Triclinic Ba4SrV5O15 from first principles

The starting structure is that of BaVO3 (P-3m1), with the Ba on one of its sites replaced by Sr.

Method
VASP relaxed the atoms and the lattice in PBE+U, with PBE PAW potentials (O, V_pv, Sr_sv, Ba_sv_GW), a 520 eV cutoff, Gaussian smearing of 0.05 eV, U = 3.25 eV on V d and 5×5×2 k-points along the computed cell's own vectors. r2SCAN was run once at that geometry, with no U, from the same starting spins. The spins are collinear and spin–orbit coupling is left out, so no moment has an orbital part. An atom's moment is the part within a sphere round it, so the atoms' moments needn't add up to the cell's. In a test, such moments on V to Ni lay typically 0.2 to 0.4 μB from measured ordered moments. In a test, a search of spin orders like the one below ended with antiparallel spins for three in four known antiferromagnets, and with parallel ones for seven in eight ferromagnets.

Computing times, on virtual CPUs of a shared Intel Xeon server
Method | k-points | Work | Runs | Total CPU time
PBE+U (VASP) | 5×5×2 | 1 cell of 25 atoms, relaxed | 24 | 25 h
r2SCAN (VASP) | 5×5×2 | 1 cell of 25 atoms, fixed geometry | 1 | 2.3 h
A total includes any relaxation, mostly from another method's geometry, and further runs for band edges, spin states, other properties or references, whose cells and meshes can differ.

The PBE+U formation energy is against the pure elements, each relaxed by the same method but with no U on V. It includes the fitted corrections of Wang et al. (2021) that the Materials Project uses: −0.687 eV for each O and −1.700 eV for each V. In a test on known compounds, such values lay typically 0.05 eV per atom from measured enthalpies, and over 0.18 in one case of ten. It doesn't show whether the crystal is stable against other compounds.

Structure
The crystal is triclinic (P1). Its 25-atom cell in POSCAR format:
Ba4SrV5O15
1.0
5.7441 0.0042 0.0246
-2.8684 4.9621 0.0071
0.0497 0.0451 11.7268
O V Sr Ba
15 5 1 4
Direct
0.8454 0.1591 0.4012
0.853 0.712 0.3952
0.3006 0.1518 0.4005
0.695 0.8473 0.5983
0.1514 0.3075 0.599
0.1425 0.8547 0.605
0.8381 0.1542 0.7987
0.8302 0.6513 0.8061
0.3272 0.1571 0.808
0.6673 0.8317 0.1933
0.5203 0.012 0.9919
0.0038 0.4965 0.9968
0.1592 0.3218 0.2004
0.1651 0.8347 0.1896
0.5058 0.4956 0.0003
0.9956 0.0192 0.4988
0.6638 0.3281 0.9106
0.334 0.6635 0.0934
0.0003 0.9991 0.2742
0.9988 0.9926 0.7236
0.9978 0.9896 0.999
0.6607 0.3382 0.597
0.3338 0.6774 0.4047
0.6676 0.3345 0.2047
0.3306 0.6599 0.7957

Spin moments in μB, in the same order of atoms:
PBE+U: 0.00 −0.02 0.00 0.00 0.00 0.02 0.04 −0.03 −0.02 0.00 −0.06 −0.01 −0.05 0.00 −0.01 0.02 1.06 1.78 1.03 −0.94 0.00 0.00 0.00 0.00 0.00
r2SCAN: 0.00 −0.02 0.00 −0.01 0.00 0.02 0.04 −0.03 −0.03 −0.01 −0.06 −0.01 −0.05 −0.01 −0.02 0.05 1.08 1.64 0.99 −0.80 0.00 0.00 0.00 0.00 0.00

Results
Net spin moment of the 25-atom cell: PBE+U gives 3.00 μB, r2SCAN gives 3.01 μB
Formation energy: PBE+U gives −2.886 eV/atom
Volume: PBE+U gives 13.38 Å³ per atom

In PBE+U the state given has antiparallel spins that don't cancel, and a gap at the computed k-points. Its spins started with sizes of 3 μB on some of the V. The crystal was first relaxed from a start with parallel spins, and two other patterns of signs were then tried at that geometry. The lower lay 11 meV per atom of V below the first state, so it was relaxed in its turn and was taken further. The first had parallel spins, with a net moment of 5.00 μB for this cell. An order that wasn't tried may lie lower. While the symmetry was kept, the lowest of these states had partly filled d levels and no gap. So it was relaxed again with no symmetry, which lets the d orbitals fill otherwise. That lowered it by 27 meV per atom, and gave the structure and values here. The orders weren't compared again. Any distortions of under 0.02 Å were then averaged out. The crystal started in the space group P-3m1 and ended in P1. That change may belong to this one state at 0 K, and need not be seen in a sample.